Relaxed structures: Bi2Sb4S2Te7

In Bi2Sb4S2Te7, one Te atom in 21 (site 5 of 7) was replaced by Cl or Se. All runs used one cell of 45 atoms, in which the atoms and the lattice relaxed.

Bi2Sb4S2Te7 (P3m1), relaxed in r2SCAN+rVV10 (our DFT code):
{"group": "P3m1", "cell": {"a": 4.235, "c": 30.397}, "sites": [["Bi", "1b", "1/3", "2/3", 0.0613], ["Bi", "1b", "1/3", "2/3", 0.2814], ["S", "1a", 0, 0, 0.7787], ["S", "1c", "2/3", "1/3", 0.339], ["Sb", "1a", 0, 0, 0.3922], ["Sb", "1a", 0, 0, 0.6066], ["Sb", "1c", "2/3", "1/3", 0.7386], ["Sb", "1c", "2/3", "1/3", 0.9258], ["Te", "1a", 0, 0, 0.2227], ["Te", "1a", 0, 0, 0.9921], ["Te", "1b", "1/3", "2/3", 0.4486], ["Te", "1b", "1/3", "2/3", 0.673], ["Te", "1b", "1/3", "2/3", 0.87], ["Te", "1c", "2/3", "1/3", 0.1204], ["Te", "1c", "2/3", "1/3", 0.5497]]}

Bi2Sb4S2Te7 (P3m1), relaxed in HSE06+D3(BJ) (our DFT code):
{"group": "P3m1", "cell": {"a": 4.164, "c": 29.101}, "sites": [["Bi", "1c", "2/3", "1/3", 0.0635], ["Bi", "1c", "2/3", "1/3", 0.2798], ["S", "1a", 0, 0, 0.782], ["S", "1b", "1/3", "2/3", 0.3391], ["Sb", "1a", 0, 0, 0.3933], ["Sb", "1a", 0, 0, 0.6045], ["Sb", "1b", "1/3", "2/3", 0.7399], ["Sb", "1b", "1/3", "2/3", 0.9244], ["Te", "1a", 0, 0, 0.2186], ["Te", "1a", 0, 0, 0.9926], ["Te", "1b", "1/3", "2/3", 0.1253], ["Te", "1b", "1/3", "2/3", 0.5455], ["Te", "1c", "2/3", "1/3", 0.4519], ["Te", "1c", "2/3", "1/3", 0.673], ["Te", "1c", "2/3", "1/3", 0.8665]]}

Bi2Sb4S2Te7 (P3m1), relaxed in LDA (CP2K):
{"group": "P3m1", "cell": {"a": 4.218, "c": 29.107}, "sites": [["Bi", "1c", "2/3", "1/3", 0.7201], ["Bi", "1c", "2/3", "1/3", 0.9375], ["S", "1a", 0, 0, 0.2152], ["S", "1b", "1/3", "2/3", 0.6612], ["Sb", "1a", 0, 0, 0.3946], ["Sb", "1a", 0, 0, 0.607], ["Sb", "1b", "1/3", "2/3", 0.0772], ["Sb", "1b", "1/3", "2/3", 0.2587], ["Te", "1a", 0, 0, 0.0084], ["Te", "1a", 0, 0, 0.7812], ["Te", "1b", "1/3", "2/3", 0.4539], ["Te", "1b", "1/3", "2/3", 0.8758], ["Te", "1c", "2/3", "1/3", 0.1355], ["Te", "1c", "2/3", "1/3", 0.3257], ["Te", "1c", "2/3", "1/3", 0.5482]]}

Cl substituting for Te (site 5 of 7) in Bi2Sb4S2Te7 (P3m1), 1 in 21, relaxed in r2SCAN+D3(BJ) (our DFT code) (doubtful: the cells may differ in a second way, such as a distortion that only some of them made, so their differences needn't come from the stated change):
{"group": "P31m", "cell": {"a": 7.372, "c": 30.168}, "sites": [["Bi", "1a", 0, 0, 0.0622], ["Bi", "1a", 0, 0, 0.2822], ["Bi", "2b", "1/3", "2/3", 0.0619], ["Bi", "2b", "1/3", "2/3", 0.2822], ["Cl", "1a", 0, 0, 0.6641], ["S", "3c", 0, 0.3341, 0.3399], ["S", "3c", 0, 0.6283, 0.7774], ["Sb", "3c", 0, 0.3341, 0.9265], ["Sb", "3c", 0, 0.3458, 0.737], ["Sb", "3c", 0, 0.6624, 0.6056], ["Sb", "3c", 0, 0.6662, 0.3929], ["Te", "1a", 0, 0, 0.4495], ["Te", "1a", 0, 0, 0.8695], ["Te", "2b", "1/3", "2/3", 0.4492], ["Te", "2b", "1/3", "2/3", 0.6717], ["Te", "2b", "1/3", "2/3", 0.8711], ["Te", "3c", 0, 0.3334, 0.1212], ["Te", "3c", 0, 0.3426, 0.5498], ["Te", "3c", 0, 0.6659, 0.9928], ["Te", "3c", 0, 0.6669, 0.2236]]}

Cl substituting for Te (site 5 of 7) in Bi2Sb4S2Te7 (P3m1), 1 in 21, relaxed in rVV10 (our DFT code) (doubtful: the cells may differ in a second way, such as a distortion that only some of them made, so their differences needn't come from the stated change):
{"group": "P31m", "cell": {"a": 7.533, "c": 29.921}, "sites": [["Bi", "1a", 0, 0, 0.0638], ["Bi", "1a", 0, 0, 0.2807], ["Bi", "2b", "1/3", "2/3", 0.0636], ["Bi", "2b", "1/3", "2/3", 0.2807], ["Cl", "1a", 0, 0, 0.6666], ["S", "3c", 0, 0.3339, 0.3399], ["S", "3c", 0, 0.6331, 0.7799], ["Sb", "3c", 0, 0.334, 0.9243], ["Sb", "3c", 0, 0.3447, 0.7388], ["Sb", "3c", 0, 0.6637, 0.604], ["Sb", "3c", 0, 0.6662, 0.3943], ["Te", "1a", 0, 0, 0.4525], ["Te", "1a", 0, 0, 0.8657], ["Te", "2b", "1/3", "2/3", 0.4521], ["Te", "2b", "1/3", "2/3", 0.6719], ["Te", "2b", "1/3", "2/3", 0.8678], ["Te", "3c", 0, 0.3333, 0.1243], ["Te", "3c", 0, 0.3423, 0.5469], ["Te", "3c", 0, 0.6657, 0.993], ["Te", "3c", 0, 0.6667, 0.2207]]}

Cl substituting for Te (site 5 of 7) in Bi2Sb4S2Te7 (P3m1), 1 in 21, relaxed in r2SCAN+rVV10 (our DFT code) (doubtful: the cells may differ in a second way, such as a distortion that only some of them made, so their differences needn't come from the stated change):
{"group": "P31m", "cell": {"a": 7.377, "c": 30.165}, "sites": [["Bi", "1a", 0, 0, 0.0622], ["Bi", "1a", 0, 0, 0.2823], ["Bi", "2b", "1/3", "2/3", 0.062], ["Bi", "2b", "1/3", "2/3", 0.2823], ["Cl", "1a", 0, 0, 0.6641], ["S", "3c", 0, 0.3341, 0.34], ["S", "3c", 0, 0.628, 0.7775], ["Sb", "3c", 0, 0.3341, 0.9264], ["Sb", "3c", 0, 0.3452, 0.7369], ["Sb", "3c", 0, 0.6626, 0.6055], ["Sb", "3c", 0, 0.6662, 0.393], ["Te", "1a", 0, 0, 0.4497], ["Te", "1a", 0, 0, 0.8693], ["Te", "2b", "1/3", "2/3", 0.4495], ["Te", "2b", "1/3", "2/3", 0.6716], ["Te", "2b", "1/3", "2/3", 0.871], ["Te", "3c", 0, 0.3334, 0.1213], ["Te", "3c", 0, 0.3425, 0.5496], ["Te", "3c", 0, 0.6659, 0.9928], ["Te", "3c", 0, 0.6669, 0.2236]]}

Cl substituting for Te (site 5 of 7) in Bi2Sb4S2Te7 (P3m1), 1 in 21, relaxed in LDA (CP2K) (doubtful: the cells may differ in a second way, such as a distortion that only some of them made, so their differences needn't come from the stated change):
{"group": "P31m", "cell": {"a": 7.34, "c": 28.816}, "sites": [["Bi", "1a", 0, 0, 0.063], ["Bi", "1a", 0, 0, 0.281], ["Bi", "2b", "1/3", "2/3", 0.063], ["Bi", "2b", "1/3", "2/3", 0.281], ["Cl", "1a", 0, 0, 0.6682], ["S", "3c", 0, 0.3336, 0.3404], ["S", "3c", 0, 0.6336, 0.7824], ["Sb", "3c", 0, 0.3342, 0.9229], ["Sb", "3c", 0, 0.3404, 0.7394], ["Sb", "3c", 0, 0.665, 0.6048], ["Sb", "3c", 0, 0.6662, 0.3942], ["Te", "1a", 0, 0, 0.4537], ["Te", "1a", 0, 0, 0.863], ["Te", "2b", "1/3", "2/3", 0.4535], ["Te", "2b", "1/3", "2/3", 0.6729], ["Te", "2b", "1/3", "2/3", 0.8648], ["Te", "3c", 0, 0.3334, 0.1251], ["Te", "3c", 0, 0.3421, 0.5461], ["Te", "3c", 0, 0.6659, 0.9919], ["Te", "3c", 0, 0.6665, 0.2197]]}

Se substituting for Te (site 5 of 7) in Bi2Sb4S2Te7 (P3m1), 1 in 21, relaxed in r2SCAN+D3(BJ) (our DFT code) (doubtful):
{"group": "P31m", "cell": {"a": 7.345, "c": 30.48}, "sites": [["Bi", "1a", 0, 0, 0.0618], ["Bi", "1a", 0, 0, 0.2813], ["Bi", "2b", "1/3", "2/3", 0.0621], ["Bi", "2b", "1/3", "2/3", 0.2814], ["S", "3c", 0, 0.3346, 0.3385], ["S", "3c", 0, 0.6952, 0.7787], ["Sb", "3c", 0, 0.2997, 0.7373], ["Sb", "3c", 0, 0.3329, 0.9273], ["Sb", "3c", 0, 0.6531, 0.6054], ["Sb", "3c", 0, 0.6658, 0.3916], ["Se", "1a", 0, 0, 0.6809], ["Te", "1a", 0, 0, 0.4478], ["Te", "1a", 0, 0, 0.8728], ["Te", "2b", "1/3", "2/3", 0.4473], ["Te", "2b", "1/3", "2/3", 0.6688], ["Te", "2b", "1/3", "2/3", 0.8713], ["Te", "3c", 0, 0.3333, 0.1207], ["Te", "3c", 0, 0.3406, 0.5488], ["Te", "3c", 0, 0.6671, 0.223], ["Te", "3c", 0, 0.6672, 0.9931]]}

Se substituting for Te (site 5 of 7) in Bi2Sb4S2Te7 (P3m1), 1 in 21, relaxed in rVV10 (our DFT code) (doubtful: the cells may differ in a second way, such as a distortion that only some of them made, so their differences needn't come from the stated change):
{"group": "P31m", "cell": {"a": 7.497, "c": 30.183}, "sites": [["Bi", "1a", 0, 0, 0.0632], ["Bi", "1a", 0, 0, 0.2798], ["Bi", "2b", "1/3", "2/3", 0.0635], ["Bi", "2b", "1/3", "2/3", 0.2799], ["S", "3c", 0, 0.3341, 0.3386], ["S", "3c", 0, 0.6868, 0.7811], ["Sb", "3c", 0, 0.3062, 0.7389], ["Sb", "3c", 0, 0.3331, 0.9244], ["Sb", "3c", 0, 0.6573, 0.6048], ["Sb", "3c", 0, 0.6658, 0.3934], ["Se", "1a", 0, 0, 0.6801], ["Te", "1a", 0, 0, 0.4513], ["Te", "1a", 0, 0, 0.8685], ["Te", "2b", "1/3", "2/3", 0.4508], ["Te", "2b", "1/3", "2/3", 0.6703], ["Te", "2b", "1/3", "2/3", 0.8669], ["Te", "3c", 0, 0.3332, 0.1238], ["Te", "3c", 0, 0.3388, 0.5468], ["Te", "3c", 0, 0.6668, 0.22], ["Te", "3c", 0, 0.6672, 0.9929]]}

Se substituting for Te (site 5 of 7) in Bi2Sb4S2Te7 (P3m1), 1 in 21, relaxed in r2SCAN+rVV10 (our DFT code) (doubtful: the cells may differ in a second way, such as a distortion that only some of them made, so their differences needn't come from the stated change):
{"group": "P31m", "cell": {"a": 7.349, "c": 30.488}, "sites": [["Bi", "1a", 0, 0, 0.062], ["Bi", "1a", 0, 0, 0.2812], ["Bi", "2b", "1/3", "2/3", 0.0623], ["Bi", "2b", "1/3", "2/3", 0.2813], ["S", "3c", 0, 0.3346, 0.3384], ["S", "3c", 0, 0.695, 0.7788], ["Sb", "3c", 0, 0.3002, 0.7373], ["Sb", "3c", 0, 0.3329, 0.9274], ["Sb", "3c", 0, 0.6536, 0.6053], ["Sb", "3c", 0, 0.6657, 0.3915], ["Se", "1a", 0, 0, 0.6809], ["Te", "1a", 0, 0, 0.4479], ["Te", "1a", 0, 0, 0.8728], ["Te", "2b", "1/3", "2/3", 0.4474], ["Te", "2b", "1/3", "2/3", 0.6688], ["Te", "2b", "1/3", "2/3", 0.8713], ["Te", "3c", 0, 0.3333, 0.121], ["Te", "3c", 0, 0.3408, 0.5486], ["Te", "3c", 0, 0.6671, 0.2228], ["Te", "3c", 0, 0.6672, 0.9933]]}

Se substituting for Te (site 5 of 7) in Bi2Sb4S2Te7 (P3m1), 1 in 21, relaxed in HSE06+D3(BJ) (our DFT code) (doubtful: the cells may differ in a second way, such as a distortion that only some of them made, so their differences needn't come from the stated change):
{"group": "P31m", "cell": {"a": 7.21, "c": 29.156}, "sites": [["Bi", "1a", 0, 0, 0.0639], ["Bi", "1a", 0, 0, 0.2799], ["Bi", "2b", "1/3", "2/3", 0.0639], ["Bi", "2b", "1/3", "2/3", 0.2799], ["S", "3c", 0, 0.3341, 0.339], ["S", "3c", 0, 0.6841, 0.7811], ["Sb", "3c", 0, 0.3077, 0.738], ["Sb", "3c", 0, 0.3333, 0.925], ["Sb", "3c", 0, 0.6597, 0.6047], ["Sb", "3c", 0, 0.666, 0.3932], ["Se", "1a", 0, 0, 0.679], ["Te", "1a", 0, 0, 0.4521], ["Te", "1a", 0, 0, 0.8684], ["Te", "2b", "1/3", "2/3", 0.4515], ["Te", "2b", "1/3", "2/3", 0.6702], ["Te", "2b", "1/3", "2/3", 0.8667], ["Te", "3c", 0, 0.3335, 0.1255], ["Te", "3c", 0, 0.3396, 0.5457], ["Te", "3c", 0, 0.667, 0.2188], ["Te", "3c", 0, 0.6674, 0.993]]}

Se substituting for Te (site 5 of 7) in Bi2Sb4S2Te7 (P3m1), 1 in 21, relaxed in LDA (CP2K) (doubtful: the cells may differ in a second way, such as a distortion that only some of them made, so their differences needn't come from the stated change):
{"group": "P31m", "cell": {"a": 7.291, "c": 29.074}, "sites": [["Bi", "1a", 0, 0, 0.0622], ["Bi", "1a", 0, 0, 0.28], ["Bi", "2b", "1/3", "2/3", 0.0623], ["Bi", "2b", "1/3", "2/3", 0.2801], ["S", "3c", 0, 0.3336, 0.3392], ["S", "3c", 0, 0.6728, 0.7832], ["Sb", "3c", 0, 0.3168, 0.7392], ["Sb", "3c", 0, 0.3332, 0.9222], ["Sb", "3c", 0, 0.6663, 0.3936], ["Sb", "3c", 0, 0.6664, 0.6072], ["Se", "1a", 0, 0, 0.6786], ["Te", "1a", 0, 0, 0.4529], ["Te", "1a", 0, 0, 0.8641], ["Te", "2b", "1/3", "2/3", 0.4526], ["Te", "2b", "1/3", "2/3", 0.6731], ["Te", "2b", "1/3", "2/3", 0.8634], ["Te", "3c", 0, 0.3332, 0.1243], ["Te", "3c", 0, 0.3396, 0.5477], ["Te", "3c", 0, 0.6667, 0.2187], ["Te", "3c", 0, 0.6669, 0.9912]]}
